HfZrTiGeO8 (Pmmm)

This crystal was built from Hf2TiGeO8 (Pmmm; itself made from TiO2 by substitution) by replacing 50% of the Hf by Zr in an ordered pattern.

Method
We optimised the atoms and lattice with plane-wave PBE in VASP, keeping the symmetry. We then ran the hybrid HSE03 (VASP) on the result. For comparison we relaxed it with the machine-learned potential MACE-MPA-0.

Computing times, on virtual CPUs of a shared server
Method | k-points | One run
PBE (VASP) | 8×4×4 | 4.8 min on 1 CPU
mBJ (VASP) | 8×4×4 | 21 min on 2 CPUs
HSE03 (VASP) | 5×2×2 | 5.4 min on 8 CPUs
MACE-MPA-0 | n/a | under 1 s on 1 CPU
One run is the wall time to compute the 12-atom cell from scratch, at fixed geometry with those k-points, plus any analysis of its bands, orbitals and charges, which differs between methods.

Structure
The crystal is orthorhombic, Pmmm (No. 47), with a = 3.103 Å, b = 6.642 Å, c = 6.743 Å. Its sites are O 2s (1/2, 0, 0.314), 2n (0, 0.297, 1/2), 2t (1/2, 1/2, 0.185), 2m (0, 0.210, 0); Ti 1c (0, 0, 1/2); Ge 1e (0, 1/2, 0); Zr 1b (1/2, 0, 0); Hf 1h (1/2, 1/2, 1/2). Hf has 6 O at 2.06 to 2.12 Å; Zr has 6 O at 2.09 to 2.12 Å; Ti has 6 O at 1.97 to 2.00 Å.

Properties
Property | PBE | HSE03 | MACE-MPA-0
Band gap (eV) | 1.49 | 2.80 | n/a
Formation energy (eV/atom) | −2.850 | n/a | −2.985
Volume per atom (Å³) | 11.58 | n/a | 11.61
Bulk modulus (GPa) | n/a | n/a | 201

In PBE the gap is direct; the valence edge is mainly O p; the conduction edge is mainly Zr d and Ge s.

Stability
At 0 K, PBE finds it unstable, with imaginary vibration at the zone centre (down to 168i cm⁻¹).